Ca2FeAlBiO3 (P4/nmm)

This crystal was derived from Ca2FeAlAsO3 (P4/nmm) by replacing As by Bi.

VASP relaxed the cell in PBEsol, with PBE PAW potentials (O, Al, Ca_sv, Fe, Bi_d), a 520 eV cutoff, Gaussian smearing of 0.1 eV. That geometry also served for the hybrid HSE06 (VASP). A copy was also relaxed with the machine-learned potential CHGNet 0.3.0 and r2SCAN (VASP).

Computing times, on virtual CPUs of a shared AMD EPYC server
Method | k-points | One run
PBEsol (VASP) | 9×9×2 | not given
mBEEF (VASP) | 9×9×2 | not given
r2SCAN (VASP) | 9×9×2 | not given
HSE06 (VASP) | 5×5×1 | not given
CHGNet 0.3.0 | n/a | under 1 s on 1 CPU
PBEsol+DMFT (w2dynamics) | 10×10×2 | 13 min on 8 CPUs
One run is the wall time to compute the 16-atom cell from scratch, at fixed geometry with those k-points, plus any analysis of its bands, orbitals and charges, which differs between methods. DMFT's k-points and times are for primitive cells, which can have fewer atoms, and one run covers its bands and all the iterations of its loop.

A machine-learned potential finds that this structure, once disturbed, distorts and gains at least 304 meV per atom. The density of states is a broadened average over interpolated bands, and can be 20% or more from the value at the Fermi level itself. Bulk Ca2FeAlBiO3 was computed with parallel spins. At its relaxed geometry under PBEsol, one antiparallel start ends about 345 meV per magnetic atom higher, and no other order was tried.

Property | Method and value
Formation energy (eV/atom) | PBEsol gives −2.159, r2SCAN gives −2.314
Spin moment per atom (μB) | PBEsol gives 0.32, HSE06 gives 0.40, r2SCAN gives 0.35
Volume per atom (Å³) | PBEsol gives 14.57, CHGNet 0.3.0 gives 15.66, r2SCAN gives 14.88
Density of states within 0.4 eV of E_F (states/eV per atom) | PBEsol gives 0.14, r2SCAN gives 0.12

It has no band gap in PBEsol, and the states at the Fermi level are mainly Fe d and Bi p. Dynamical mean-field theory (PBEsol+DMFT in w2dynamics; U = 7.2 eV and J = 0.82 eV on Fe d; a static U of 8 eV on O p) describes the paramagnet at 600 K. Such results depend on U and J, and some true Mott insulators stay metals. The paramagnet is a bad metal, in which d electrons of Fe scatter too strongly to form quasiparticles, so it has no mass enhancement. It has unscreened d moments of up to 2.6 μB.

At 0 K, CHGNet 0.3.0 finds it unstable, with imaginary vibration at the zone centre (down to 42i cm⁻¹).

Tetragonal, P4/nmm (No. 129, origin choice 1), with a = 3.677 Å, c = 17.241 Å
O 2c (0, 1/2, 0.4419), 4f (0, 0, 0.3186)
Al 2c (0, 1/2, 0.3373)
Ca 2c (1/2, 0, 0.2328), 2c (1/2, 0, 0.4279)
Fe 2a (0, 0, 0)
Bi 2c (0, 1/2, 0.1148)